Relaxed structures: Zn4GeSiO8

In Zn4GeSiO8, every Ge atom was replaced by Sn or Hf. Each began in the structure of Zn4GeSiO8, and the atoms and the lattice relaxed within its symmetry.

Zn4GeSiO8 (I-4), relaxed in LDA (SIESTA):
{"group": "I-4", "cell": {"a": 6.95, "c": 6.466}, "sites": [["Ge", "2b", 0, 0, 0.5], ["O", "8g", 0.0007, 0.7817, 0.64], ["O", "8g", 0.0038, 0.7036, 0.1196], ["Si", "2c", 0, 0.5, 0.25], ["Zn", "8g", 0.1615, 0.2487, 0.8818]]}

Zn4SnSiO8 (I-4), relaxed in LDA (SIESTA):
{"group": "I-4", "cell": {"a": 6.996, "c": 6.652}, "sites": [["O", "8g", 0.0017, 0.2426, 0.6438], ["O", "8g", 0.009, 0.7078, 0.129], ["Si", "2c", 0, 0.5, 0.25], ["Sn", "2b", 0, 0, 0.5], ["Zn", "8g", 0.1477, 0.2512, 0.8885]]}

Zn4HfSiO8 (I-4), relaxed in PBE (Quantum ESPRESSO):
{"group": "I-4", "cell": {"a": 7.25, "c": 6.876}, "sites": [["Hf", "2b", 0, 0, 0.5], ["O", "8g", 0.0241, 0.7814, 0.6639], ["O", "8g", 0.0258, 0.692, 0.1183], ["Si", "2c", 0, 0.5, 0.25], ["Zn", "8g", 0.1369, 0.2545, 0.8878]]}

Zn4HfSiO8 (I-4), relaxed in LDA (SIESTA):
{"group": "I-4", "cell": {"a": 7.026, "c": 6.73}, "sites": [["Hf", "2b", 0, 0, 0.5], ["O", "8g", 0.0122, 0.7718, 0.6563], ["O", "8g", 0.019, 0.7012, 0.1227], ["Si", "2c", 0, 0.5, 0.25], ["Zn", "8g", 0.1405, 0.2539, 0.889]]}

Zn4SnSiO8 (I-4), held on the lattice of Zn4GeSiO8, relaxed in LDA (SIESTA):
{"group": "I-4", "cell": {"a": 6.951, "c": 6.466}, "sites": [["O", "8g", 0.0014, 0.7152, 0.1366], ["O", "8g", 0.0119, 0.2512, 0.6331], ["Si", "2c", 0, 0.5, 0.25], ["Sn", "2b", 0, 0, 0.5], ["Zn", "8g", 0.1541, 0.2512, 0.8881]]}
